Relaxed structures: Bi2Br2ClI3

In a sheet of Bi2Br2ClI3, every Bi atom was replaced by As or Sb. Each began in the structure of Bi2Br2ClI3, and the atoms and the in-plane lattice relaxed within its symmetry.

A sheet of As2Br2ClI3, unstable to distortion according to a learned potential, relaxed in PBE (GPAW):
8
Lattice="0 7.0451 0 -6.0276 -3.5226 0 0 0 16.2439" pbc="T T F"
I 0 2.488 6.36
Br -2.203 -1.187 6.647
Br -3.824 2.336 6.647
As -4.033 -0.037 8.138
As -1.995 3.485 8.138
Cl 0 4.427 9.495
I -3.935 -2.234 9.879
I -2.093 1.289 9.879

A sheet of Sb2Br2ClI3, relaxed in PBE (GPAW):
8
Lattice="0 7.4178 0 -6.3579 -3.7089 0 0 0 16.4739" pbc="T T F"
I 0 2.597 6.367
Br -2.309 -1.268 6.672
Br -4.049 2.44 6.672
Sb -4.252 -0.004 8.254
Sb -2.106 3.705 8.254
Cl 0 4.671 9.682
I -4.166 -2.362 10.109
I -2.192 1.346 10.109
